Relaxed structures: COS

In COS, every S atom was replaced by Se or Te. Each began in the structure of COS, and the atoms and the lattice relaxed within its symmetry.

COS (R3m), relaxed in LDA+SOC (VASP):
{"group": "R3m", "cell": {"a": 5.738, "c": 5.624}, "sites": [["C", "3a", 0, 0, 0.7992], ["O", "3a", 0, 0, 0.0074], ["S", "3a", 0, 0, 0.5237]]}

COS (R3m), relaxed in r2SCAN+D4 (VASP):
{"group": "R3m", "cell": {"a": 6.04, "c": 5.808}, "sites": [["C", "3a", 0, 0, 0.7986], ["O", "3a", 0, 0, 0.9997], ["S", "3a", 0, 0, 0.5318]]}

COSe (R3m), relaxed in LDA+SOC (VASP):
{"group": "R3m", "cell": {"a": 5.984, "c": 5.751}, "sites": [["C", "3a", 0, 0, 0.8077], ["O", "3a", 0, 0, 0.011], ["Se", "3a", 0, 0, 0.5116]]}

COSe (R3m), relaxed in r2SCAN+D4 (VASP):
{"group": "R3m", "cell": {"a": 6.29, "c": 5.95}, "sites": [["C", "3a", 0, 0, 0.8069], ["O", "3a", 0, 0, 0.0028], ["Se", "3a", 0, 0, 0.5205]]}

COSe (R3m), relaxed in rev-vdW-DF2 (CP2K):
{"group": "R3m", "cell": {"a": 6.318, "c": 5.99}, "sites": [["C", "3a", 0, 0, 0.8071], ["O", "3a", 0, 0, 0.0033], ["Se", "3a", 0, 0, 0.5197]]}

COTe (R3m), relaxed in LDA+SOC (VASP):
{"group": "R3m", "cell": {"a": 6.364, "c": 6.014}, "sites": [["C", "3a", 0, 0, 0.8187], ["O", "3a", 0, 0, 0.0131], ["Te", "3a", 0, 0, 0.4985]]}

COTe (R3m), relaxed in r2SCAN+D4 (VASP):
{"group": "R3m", "cell": {"a": 6.715, "c": 6.233}, "sites": [["C", "3a", 0, 0, 0.8173], ["O", "3a", 0, 0, 0.0042], ["Te", "3a", 0, 0, 0.5087]]}

COTe (R3m), relaxed in rev-vdW-DF2 (CP2K):
{"group": "R3m", "cell": {"a": 6.712, "c": 6.25}, "sites": [["C", "3a", 0, 0, 0.8184], ["O", "3a", 0, 0, 0.0062], ["Te", "3a", 0, 0, 0.5057]]}

COSe (R3m), held on the lattice of COS, relaxed in LDA+SOC (VASP):
{"group": "R3m", "cell": {"a": 5.739, "c": 5.623}, "sites": [["C", "3a", 0, 0, 0.8081], ["O", "3a", 0, 0, 0.0161], ["Se", "3a", 0, 0, 0.5059]]}

COSe (R3m), held on the lattice of COS, relaxed in r2SCAN+D4 (VASP):
{"group": "R3m", "cell": {"a": 6.04, "c": 5.808}, "sites": [["C", "3a", 0, 0, 0.8074], ["O", "3a", 0, 0, 0.0082], ["Se", "3a", 0, 0, 0.5146]]}
